Computed properties of LaPdIn (P-6m2)

This crystal was modelled from LaPdGa (P-6m2) by replacing Ga by In.

How was it computed?
r2SCAN: meta-GGA DFT (our DFT code), gave the structure
PBEsol: plane-wave DFT (GPAW), relaxed for itself
RPA@r2SCAN: random-phase approximation (VASP), at the r2SCAN geometry
PET-OMAD-S: machine-learned potential, relaxed for itself

Computing times, on virtual CPUs of a shared AMD EPYC server
Method | k-points | One run
r2SCAN (our DFT code) | 9×9×9 | 28 s on 1 CPU
r2SCAN (GPAW) | 9×9×9 | not given
PBEsol (GPAW) | 9×9×9 | not given
SCAN+rVV10 (VASP) | 9×9×9 | not given
HSE06 (our DFT code) | 7×7×7 | 52 s on 2 CPUs
RPA@r2SCAN (VASP) | n/a | not given
PET-OMAD-S | n/a | under 1 s on 1 CPU
One run is the wall time to compute the 3-atom cell from scratch, at fixed geometry with those k-points, plus any analysis of its bands, orbitals and charges, which differs between methods. The RPA's time for a cell covers about twenty starts of its program, on the primitive cell and several k-meshes, which count as one run.

A machine-learned potential finds that this structure, once disturbed, distorts and gains at least 23 meV per atom. The RPA's numerical error is about 5 meV per atom in a crystal with a clear gap and 15 in one without, or at times three times that, so it doesn't resolve smaller differences. The Fermi velocity is from interpolated bands, which at times puts it 10 to 20% too low. The density of states is a broadened average over interpolated bands, and can be 20% or more from the value at the Fermi level itself.

What does the calculation predict?
Property | r2SCAN | PBEsol | RPA@r2SCAN | PET-OMAD-S
Formation energy (eV/atom) | −0.781 | −0.694 | −0.689 | −0.719
Volume per atom (Å³) | 25.39 | 23.96 | n/a | 23.63
Density of states at E_F (states/eV per atom) | 0.82 | 0.76 | n/a | n/a
Highest phonon at Γ (cm⁻¹) | n/a | n/a | n/a | 159
Mean Fermi velocity (10⁵ m/s) | 4.4 | 4.3 | n/a | n/a

It has no band gap in r2SCAN. It has none in HSE06 either.

What has been measured?
A sample of this composition has been made, with a cell that fits P-62m (Su et al., 2021).

What is known of its stability?
At 0 K, local-orbital PBEsol in the program CP2K finds no imaginary vibration at the zone centre, though PET-OMAD-S finds almost no stiffness against one strain.

Where are the atoms?
The crystal is hexagonal (P-6m2). Its primitive cell in POSCAR format:
LaPdIn
1.0
4.7416 0 0
-2.3708 4.1064 0
0 0 3.912
In Pd La
1 1 1
Direct
0.6667 0.3333 0.5
0.3333 0.6667 0.5
0 0 0